Relaxed structures: Mn13Co2

Hydrostatic pressure was applied to Mn13Co2. The atoms and the lattice relaxed at each pressure.

Mn13Co2 (C2/m), spin-polarized, relaxed in PBEsol (doubtful):
{"group": "C2/m", "cell": {"a": 10.43, "b": 3.457, "c": 8.879, "beta": 101.4}, "sites": [["Co", "4i", 0.1994, 0, 0.1991], ["Mn", "2a", 0, 0, 0], ["Mn", "4i", 0.0366, 0.5, 0.2004], ["Mn", "4i", 0.0667, 0, 0.3953], ["Mn", "4i", 0.1021, 0.5, 0.6034], ["Mn", "4i", 0.1379, 0, 0.798], ["Mn", "4i", 0.1677, 0.5, 0.9985], ["Mn", "4i", 0.2329, 0.5, 0.3961]]}

Mn13Co2 (C2/m), at 2.5 GPa, spin-polarized, relaxed in PBEsol (doubtful):
{"group": "C2/m", "cell": {"a": 10.39, "b": 3.446, "c": 8.84, "beta": 101.39}, "sites": [["Co", "4i", 0.1994, 0, 0.1992], ["Mn", "2a", 0, 0, 0], ["Mn", "4i", 0.0363, 0.5, 0.2005], ["Mn", "4i", 0.0668, 0, 0.3955], ["Mn", "4i", 0.102, 0.5, 0.6033], ["Mn", "4i", 0.1377, 0, 0.7981], ["Mn", "4i", 0.1677, 0.5, 0.9986], ["Mn", "4i", 0.233, 0.5, 0.3961]]}

Mn13Co2 (C2/m), at 5 GPa, spin-polarized, relaxed in PBEsol (doubtful):
{"group": "C2/m", "cell": {"a": 10.348, "b": 3.436, "c": 8.798, "beta": 101.39}, "sites": [["Co", "4i", 0.1994, 0, 0.1993], ["Mn", "2a", 0, 0, 0], ["Mn", "4i", 0.0358, 0.5, 0.2006], ["Mn", "4i", 0.0667, 0, 0.3958], ["Mn", "4i", 0.1019, 0.5, 0.603], ["Mn", "4i", 0.1374, 0, 0.7981], ["Mn", "4i", 0.1679, 0.5, 0.9988], ["Mn", "4i", 0.2331, 0.5, 0.3965]]}

Mn13Co2 (C2/m), at 5 GPa, spin-polarized, relaxed in r2SCAN (doubtful):
{"group": "C2/m", "cell": {"a": 11.047, "b": 3.642, "c": 9.466, "beta": 101.25}, "sites": [["Co", "4i", 0.1991, 0, 0.1984], ["Mn", "2a", 0, 0, 0], ["Mn", "4i", 0.0388, 0.5, 0.1941], ["Mn", "4i", 0.0691, 0, 0.396], ["Mn", "4i", 0.1034, 0.5, 0.6049], ["Mn", "4i", 0.1405, 0, 0.8039], ["Mn", "4i", 0.1646, 0.5, 0.9974], ["Mn", "4i", 0.232, 0.5, 0.3967]]}

Mn13Co2 (C2/m), at 7.5 GPa, spin-polarized, relaxed in PBEsol (doubtful):
{"group": "C2/m", "cell": {"a": 10.313, "b": 3.426, "c": 8.744, "beta": 101.41}, "sites": [["Co", "4i", 0.1996, 0, 0.1995], ["Mn", "2a", 0, 0, 0], ["Mn", "4i", 0.035, 0.5, 0.2006], ["Mn", "4i", 0.0668, 0, 0.3964], ["Mn", "4i", 0.102, 0.5, 0.6022], ["Mn", "4i", 0.1371, 0, 0.7982], ["Mn", "4i", 0.1685, 0.5, 0.9991], ["Mn", "4i", 0.2334, 0.5, 0.3975]]}

Mn13Co2 (C2/m), at 7.5 GPa, spin-polarized, relaxed in r2SCAN (doubtful):
{"group": "C2/m", "cell": {"a": 11.041, "b": 3.705, "c": 9.436, "beta": 102.11}, "sites": [["Co", "4i", 0.1988, 0, 0.194], ["Mn", "2a", 0, 0, 0], ["Mn", "4i", 0.0403, 0.5, 0.1988], ["Mn", "4i", 0.071, 0, 0.399], ["Mn", "4i", 0.1057, 0.5, 0.6019], ["Mn", "4i", 0.1318, 0, 0.7995], ["Mn", "4i", 0.1703, 0.5, 0.0001], ["Mn", "4i", 0.2301, 0.5, 0.3937]]}
